Trigonal AlPN2 from first principles

This crystal was derived from AlBN2 (P3m1; itself made from BN by substitution) by replacing B by P.

How was it computed?
rev-vdW-DF2: plane-wave DFT (VASP), gave the structure

Computing times, on virtual CPUs of a shared server
Method | k-points | One run
rev-vdW-DF2 (VASP) | 14×14×3 | 4.4 min on 2 CPUs
r2SCAN+rVV10 (VASP) | 14×14×3 | 12 min on 4 CPUs
One run is the wall time to compute the 12-atom cell from scratch, at fixed geometry with those k-points, plus any analysis of its bands, orbitals and charges, which differs between methods.

An atom moved by 0.9 Å as the cell relaxed, so its bonds may not be those that it was built with. A machine-learned potential finds that this structure, once disturbed, distorts and gains at least 311 meV per atom. The density of states is a broadened average over interpolated bands, and can be 20% or more from the value at the Fermi level itself. The formation energy's elemental references include orthorhombic P.

Where are the atoms?
The crystal is trigonal (P3m1). Its primitive cell in extended XYZ format, in Å:
12
Lattice="3.0597 0 0 -1.5298 2.6498 0 0 0 18.5384" pbc="T T T"
P 0 0 18.294
P 0 1.767 2.594
P 0 0 12.25
N 0 1.767 0.894
N 1.53 0.883 3.035
N 0 1.767 6.213
N 1.53 0.883 9.008
N 0 1.767 13.105
N 1.53 0.883 15.532
Al 0 0 6.17
Al 0 1.767 8.915
Al 0 1.767 15.22

What does the calculation predict?
Property | rev-vdW-DF2
Formation energy (eV/atom) | −0.246
Volume per atom (Å³) | 12.52
Density of states within 0.4 eV of E_F (states/eV per atom) | 0.25

It has no band gap in rev-vdW-DF2, and the states at the Fermi level are mainly N p and P p.